Relaxed structures: SrGaGeH

In SrGaGeH, every Sr atom was replaced by Ba or Pb. Each began in the structure of SrGaGeH, and the atoms and the lattice relaxed within its symmetry.

BaGaGeH (P3m1), relaxed in PBEsol (GPAW) (doubtful):
{"group": "P3m1", "cell": {"a": 4.325, "c": 5.116}, "sites": [["Ba", "1c", "2/3", "1/3", 0.9949], ["Ga", "1a", 0, 0, 0.5421], ["Ge", "1b", "1/3", "2/3", 0.444], ["H", "1a", 0, 0, 0.8898]]}

BaGaGeH (P3m1), relaxed in PBE (VASP):
{"group": "P3m1", "cell": {"a": 4.375, "c": 5.244}, "sites": [["Ba", "1c", "2/3", "1/3", 0.9978], ["Ga", "1a", 0, 0, 0.5481], ["Ge", "1b", "1/3", "2/3", 0.4427], ["H", "1a", 0, 0, 0.8822]]}

PbGaGeH (P3m1), relaxed in PBE (VASP):
{"group": "P3m1", "cell": {"a": 4.245, "c": 5.013}, "sites": [["Ga", "1a", 0, 0, 0.554], ["Ge", "1b", "1/3", "2/3", 0.4064], ["H", "1a", 0, 0, 0.8987], ["Pb", "1c", "2/3", "1/3", 0.0117]]}

BaGaGeH (P3m1), held on the lattice of SrGaGeH, relaxed in PBEsol (GPAW) (doubtful):
{"group": "P3m1", "cell": {"a": 4.214, "c": 4.881}, "sites": [["Ba", "1c", "2/3", "1/3", 0.9926], ["Ga", "1a", 0, 0, 0.5358], ["Ge", "1b", "1/3", "2/3", 0.4447], ["H", "1a", 0, 0, 0.8977]]}

BaGaGeH (P3m1), held on the lattice of SrGaGeH, relaxed in PBE (VASP):
{"group": "P3m1", "cell": {"a": 4.262, "c": 5.019}, "sites": [["Ba", "1c", "2/3", "1/3", 0.9961], ["Ga", "1a", 0, 0, 0.5433], ["Ge", "1b", "1/3", "2/3", 0.4429], ["H", "1a", 0, 0, 0.8884]]}
